Relaxed structures from a DFT study of B on C's site in C (Fd-3m)

They can include metastable forms, forms that only their symmetry keeps from distorting, and reference structures, such as a clean host or a free molecule. Many lattices were held, and may come from another functional.

A supercell with the defect (1 B and 63 C atoms, charge -1), relaxed in r2SCAN:
64
Lattice="0 0 7.1222 0 -7.1222 0 7.1222 0 0" pbc="T T T"
B 0.445 -6.677 0.445
C 4.006 -6.677 0.445
C 2.23 -4.893 0.436
C 0.445 -3.116 0.445
C 4.006 -3.116 0.445
C 5.783 -1.339 0.436
C 5.783 -4.893 0.454
C 2.23 -1.339 0.454
C 3.114 -5.788 1.334
C 1.334 -4.008 1.334
C 4.892 -4.002 1.332
C 3.12 -2.23 1.332
C 6.678 -2.224 1.334
C 4.899 -0.444 1.334
C 6.657 -5.766 1.356
C 1.356 -0.466 1.356
C 2.23 -6.687 2.23
C 5.783 -6.668 2.23
C 0.436 -4.893 2.23
C 4.005 -4.897 2.225
C 2.225 -3.117 2.225
C 5.788 -3.115 2.225
C 0.455 -1.339 2.23
C 4.008 -1.334 2.225
C 1.334 -5.788 3.114
C 4.892 -5.79 3.12
C 3.115 -4.007 3.115
C 6.68 -4.002 3.12
C 1.332 -2.23 3.12
C 4.898 -2.224 3.115
C 3.12 -0.442 3.12
C 6.678 -0.444 3.114
C 0.445 -6.677 4.006
C 4.006 -6.677 4.006
C 2.225 -4.897 4.005
C 5.788 -4.897 4.007
C 0.445 -3.116 4.006
C 4.006 -3.116 4.006
C 2.225 -1.334 4.007
C 5.788 -1.334 4.005
C 3.12 -5.79 4.892
C 6.678 -5.788 4.899
C 1.332 -4.002 4.892
C 4.898 -4.007 4.898
C 3.115 -2.224 4.898
C 6.68 -2.23 4.892
C 1.334 -0.444 4.899
C 4.892 -0.442 4.892
C 2.23 -6.668 5.783
C 5.783 -6.687 5.783
C 0.455 -4.893 5.783
C 4.008 -4.897 5.788
C 2.225 -3.115 5.788
C 5.788 -3.117 5.788
C 0.436 -1.339 5.783
C 4.005 -1.334 5.788
C 1.356 -5.766 6.656
C 4.899 -5.788 6.678
C 3.12 -4.002 6.68
C 6.678 -4.008 6.678
C 1.334 -2.223 6.678
C 4.892 -2.23 6.68
C 6.657 -0.466 6.656
C 3.114 -0.444 6.678

A supercell with the defect (1 B and 215 C atoms, charge -1), relaxed in r2SCAN:
216
Lattice="0 0 10.6834 0 -10.6834 0 10.6834 0 0" pbc="T T T"
B 0.446 -10.239 0.445
C 4.005 -10.238 0.445
C 7.569 -10.238 0.445
C 2.231 -8.453 0.435
C 5.787 -8.458 0.445
C 0.445 -6.679 0.445
C 4.01 -6.674 0.444
C 7.564 -6.674 0.446
C 2.226 -4.897 0.445
C 5.787 -4.897 0.445
C 9.348 -4.897 0.445
C 0.445 -3.115 0.445
C 4.009 -3.119 0.447
C 7.564 -3.119 0.444
C 5.787 -1.335 0.445
C 9.343 -1.34 0.435
C 9.343 -8.453 0.455
C 2.231 -1.34 0.455
C 3.114 -9.349 1.335
C 6.677 -9.348 1.335
C 1.334 -7.57 1.334
C 4.897 -7.567 1.335
C 8.452 -7.562 1.333
C 3.116 -5.787 1.335
C 6.676 -5.785 1.335
C 10.238 -5.787 1.335
C 1.335 -4.006 1.336
C 4.898 -4.008 1.335
C 8.457 -4.006 1.335
C 3.122 -2.231 1.333
C 6.677 -2.226 1.335
C 10.239 -2.223 1.335
C 4.896 -0.445 1.336
C 8.46 -0.444 1.334
C 10.217 -9.326 1.357
C 1.357 -0.467 1.357
C 2.231 -10.248 2.231
C 5.787 -10.238 2.225
C 9.343 -10.229 2.23
C 0.436 -8.453 2.23
C 4.005 -8.459 2.224
C 7.566 -8.457 2.227
C 2.224 -6.678 2.224
C 5.787 -6.677 2.226
C 9.347 -6.676 2.227
C 0.445 -4.897 2.225
C 4.007 -4.897 2.226
C 7.567 -4.896 2.226
C 2.227 -3.118 2.227
C 5.787 -3.116 2.226
C 9.35 -3.115 2.224
C 0.455 -1.34 2.231
C 4.008 -1.337 2.227
C 7.569 -1.334 2.224
C 8.452 -9.35 3.122
C 1.334 -9.349 3.114
C 4.897 -9.348 3.116
C 3.115 -7.568 3.115
C 6.676 -7.567 3.116
C 10.24 -7.562 3.122
C 1.335 -5.787 3.116
C 4.896 -5.787 3.116
C 8.457 -5.786 3.116
C 3.116 -4.007 3.116
C 6.677 -4.006 3.116
C 10.238 -4.006 3.116
C 1.333 -2.231 3.122
C 4.897 -2.226 3.116
C 8.459 -2.225 3.115
C 3.122 -0.443 3.122
C 6.677 -0.445 3.116
C 10.239 -0.444 3.114
C 0.445 -10.238 4.005
C 4.01 -10.24 4.009
C 7.564 -10.237 4.009
C 2.224 -8.459 4.005
C 5.787 -8.458 4.006
C 9.347 -8.457 4.008
C 0.444 -6.674 4.009
C 4.006 -6.678 4.006
C 7.567 -6.677 4.006
C 2.226 -4.897 4.006
C 5.787 -4.897 4.006
C 9.348 -4.896 4.006
C 0.447 -3.119 4.009
C 4.006 -3.116 4.006
C 7.568 -3.115 4.006
C 2.227 -1.337 4.008
C 5.787 -1.336 4.006
C 9.35 -1.334 4.005
C 3.116 -9.348 4.897
C 6.676 -9.348 4.898
C 10.238 -9.348 4.896
C 1.335 -7.567 4.897
C 4.896 -7.567 4.896
C 8.457 -7.567 4.897
C 3.116 -5.787 4.896
C 6.677 -5.787 4.897
C 10.239 -5.785 4.898
C 1.335 -4.008 4.898
C 4.896 -4.006 4.897
C 8.458 -4.006 4.896
C 3.116 -2.226 4.898
C 6.677 -2.226 4.896
C 10.238 -2.226 4.897
C 1.335 -0.445 4.896
C 4.898 -0.445 4.898
C 8.457 -0.445 4.897
C 2.226 -10.238 5.787
C 5.787 -10.238 5.787
C 9.348 -10.238 5.787
C 0.445 -8.458 5.787
C 4.007 -8.458 5.786
C 7.567 -8.458 5.787
C 2.226 -6.677 5.786
C 5.787 -6.677 5.787
C 9.348 -6.677 5.787
C 0.445 -4.897 5.787
C 4.006 -4.897 5.787
C 7.568 -4.897 5.787
C 2.226 -3.116 5.787
C 5.787 -3.116 5.787
C 9.348 -3.116 5.786
C 0.445 -1.335 5.787
C 4.007 -1.336 5.787
C 7.567 -1.336 5.786
C 1.335 -9.348 6.677
C 4.898 -9.348 6.676
C 8.457 -9.348 6.677
C 3.116 -7.567 6.676
C 6.677 -7.567 6.678
C 10.238 -7.567 6.677
C 1.335 -5.785 6.676
C 4.896 -5.787 6.677
C 8.458 -5.787 6.678
C 3.116 -4.006 6.678
C 6.677 -4.006 6.677
C 10.239 -4.008 6.676
C 1.335 -2.226 6.677
C 4.896 -2.225 6.678
C 8.457 -2.226 6.676
C 3.116 -0.445 6.677
C 6.675 -0.445 6.676
C 10.238 -0.445 6.677
C 0.445 -10.238 7.569
C 4.009 -10.237 7.564
C 7.564 -10.24 7.564
C 2.227 -8.457 7.566
C 5.787 -8.458 7.567
C 9.35 -8.459 7.568
C 0.447 -6.674 7.564
C 4.006 -6.677 7.567
C 7.568 -6.678 7.568
C 2.226 -4.896 7.567
C 5.787 -4.897 7.567
C 9.348 -4.897 7.567
C 0.444 -3.119 7.564
C 4.006 -3.115 7.568
C 7.567 -3.116 7.567
C 2.224 -1.334 7.569
C 5.786 -1.336 7.567
C 9.347 -1.337 7.566
C 3.122 -9.35 8.452
C 6.677 -9.348 8.457
C 10.239 -9.349 8.46
C 1.333 -7.561 8.452
C 4.897 -7.567 8.458
C 8.459 -7.568 8.459
C 3.116 -5.786 8.458
C 6.677 -5.787 8.458
C 10.238 -5.787 8.457
C 1.335 -4.006 8.458
C 4.896 -4.006 8.458
C 8.457 -4.007 8.458
C 3.115 -2.224 8.459
C 6.676 -2.226 8.458
C 10.24 -2.231 8.452
C 1.334 -0.444 8.46
C 4.896 -0.445 8.457
C 8.452 -0.443 8.452
C 2.231 -10.229 9.343
C 5.787 -10.238 9.348
C 9.343 -10.248 9.343
C 0.455 -8.453 9.343
C 4.008 -8.457 9.347
C 7.569 -8.459 9.349
C 2.227 -6.676 9.347
C 5.787 -6.677 9.348
C 9.35 -6.678 9.349
C 0.445 -4.897 9.348
C 4.007 -4.896 9.348
C 7.567 -4.897 9.348
C 2.224 -3.115 9.349
C 5.786 -3.116 9.348
C 9.347 -3.118 9.347
C 0.435 -1.34 9.343
C 4.005 -1.334 9.349
C 7.566 -1.337 9.347
C 1.357 -9.326 10.217
C 4.896 -9.348 10.238
C 8.46 -9.349 10.239
C 3.122 -7.561 10.24
C 6.677 -7.567 10.238
C 10.239 -7.57 10.239
C 1.335 -5.787 10.238
C 4.898 -5.785 10.239
C 8.457 -5.787 10.238
C 3.116 -4.006 10.238
C 6.675 -4.008 10.239
C 10.238 -4.006 10.238
C 1.334 -2.223 10.239
C 4.896 -2.226 10.238
C 8.452 -2.231 10.24
C 10.216 -0.467 10.217
C 3.113 -0.444 10.239
C 6.677 -0.445 10.238

A supercell with the defect (1 B and 63 C atoms, charge -1), relaxed in HSE06 with r2SCAN's correction to the forces for the k-mesh:
64
Lattice="0 0 7.0868 0 -7.0868 0 7.0868 0 0" pbc="T T T"
B 0.444 -6.645 0.442
C 3.987 -6.645 0.442
C 2.22 -4.869 0.433
C 0.444 -3.101 0.442
C 3.987 -3.101 0.442
C 5.755 -1.334 0.433
C 5.754 -4.869 0.451
C 2.22 -1.334 0.451
C 3.097 -5.758 1.329
C 1.327 -3.988 1.329
C 4.867 -3.981 1.327
C 3.104 -2.218 1.327
C 6.644 -2.212 1.329
C 4.874 -0.441 1.329
C 6.621 -5.735 1.352
C 1.35 -0.464 1.351
C 2.22 -6.654 2.218
C 5.754 -6.636 2.218
C 0.435 -4.869 2.218
C 3.986 -4.874 2.213
C 2.215 -3.103 2.213
C 5.76 -3.1 2.213
C 0.453 -1.334 2.218
C 3.988 -1.329 2.213
C 1.327 -5.758 3.099
C 4.867 -5.76 3.105
C 3.098 -3.987 3.1
C 6.646 -3.981 3.105
C 1.325 -2.218 3.105
C 4.872 -2.213 3.1
C 3.104 -0.439 3.105
C 6.644 -0.441 3.099
C 0.444 -6.645 3.985
C 3.987 -6.645 3.986
C 2.215 -4.874 3.984
C 5.76 -4.874 3.987
C 0.444 -3.101 3.986
C 3.987 -3.101 3.985
C 2.215 -1.329 3.987
C 5.76 -1.329 3.984
C 3.104 -5.76 4.869
C 6.644 -5.758 4.875
C 1.325 -3.981 4.869
C 4.872 -3.987 4.874
C 3.098 -2.213 4.874
C 6.646 -2.218 4.869
C 1.327 -0.441 4.875
C 4.867 -0.439 4.869
C 5.755 -6.654 5.753
C 2.22 -6.636 5.753
C 0.453 -4.869 5.753
C 3.988 -4.874 5.758
C 2.215 -3.1 5.758
C 5.76 -3.103 5.758
C 0.435 -1.334 5.753
C 3.986 -1.329 5.758
C 4.874 -5.758 6.646
C 1.35 -5.735 6.623
C 3.104 -3.981 6.648
C 6.644 -3.988 6.646
C 1.327 -2.212 6.646
C 4.867 -2.218 6.648
C 6.621 -0.464 6.623
C 3.097 -0.441 6.646

A supercell with the defect (1 B and 63 C atoms, charge -1), relaxed in PBEsol with r2SCAN's correction to the forces for the k-mesh:
64
Lattice="0 0 7.1099 0 -7.1099 0 7.1099 0 0" pbc="T T T"
B 0.445 -6.666 0.444
C 4 -6.666 0.444
C 2.227 -4.885 0.434
C 0.445 -3.111 0.444
C 4 -3.111 0.444
C 5.774 -1.338 0.434
C 5.774 -4.885 0.453
C 2.227 -1.338 0.453
C 3.107 -5.777 1.333
C 1.331 -4.001 1.333
C 4.883 -3.994 1.331
C 3.114 -2.225 1.331
C 6.666 -2.219 1.333
C 4.89 -0.442 1.333
C 6.643 -5.754 1.356
C 1.354 -0.465 1.356
C 2.227 -6.676 2.225
C 5.774 -6.657 2.225
C 0.436 -4.885 2.225
C 3.999 -4.89 2.22
C 2.222 -3.113 2.22
C 5.779 -3.11 2.22
C 0.454 -1.338 2.225
C 4.001 -1.333 2.22
C 1.331 -5.777 3.109
C 4.883 -5.779 3.116
C 3.109 -4 3.11
C 6.668 -3.994 3.116
C 1.329 -2.225 3.116
C 4.888 -2.22 3.11
C 3.114 -0.441 3.116
C 6.666 -0.442 3.109
C 0.445 -6.666 3.998
C 4 -6.666 3.998
C 2.222 -4.89 3.997
C 5.779 -4.89 4
C 0.445 -3.111 3.998
C 4 -3.111 3.998
C 2.222 -1.333 4
C 5.779 -1.333 3.997
C 3.114 -5.779 4.885
C 6.666 -5.777 4.891
C 1.329 -3.994 4.885
C 4.888 -4 4.89
C 3.109 -2.22 4.89
C 6.668 -2.225 4.885
C 1.331 -0.442 4.891
C 4.883 -0.441 4.885
C 2.227 -6.657 5.772
C 5.774 -6.676 5.772
C 0.454 -4.885 5.772
C 4.001 -4.89 5.777
C 2.222 -3.11 5.777
C 5.779 -3.113 5.777
C 0.436 -1.338 5.772
C 3.999 -1.333 5.777
C 1.354 -5.754 6.644
C 6.643 -0.465 6.644
C 4.89 -5.777 6.667
C 3.114 -3.994 6.669
C 6.666 -4.001 6.667
C 1.331 -2.219 6.667
C 4.883 -2.225 6.669
C 3.107 -0.442 6.667
